Relaxed structures: SnGeSi2O8

In SnGeSi2O8, a fraction x of the Si atoms was replaced by Hf. Every composition used one cell of 24 atoms with 4 of these sites, and the atoms and the lattice relaxed.

SnGeHf2O8 (Imm2), relaxed in PBEsol:
{"group": "Imm2", "cell": {"a": 6.657, "b": 6.692, "c": 6.291}, "sites": [["Ge", "2b", 0, 0.5, 0.7529], ["Hf", "2a", 0, 0, 0.4996], ["Hf", "2b", 0, 0.5, 0.2478], ["O", "4c", 0.1871, 0.5, 0.5178], ["O", "4c", 0.1888, 0.5, 0.9799], ["O", "4d", 0, 0.1974, 0.2495], ["O", "4d", 0, 0.2043, 0.7512], ["Sn", "2a", 0, 0, 0.0028]]}
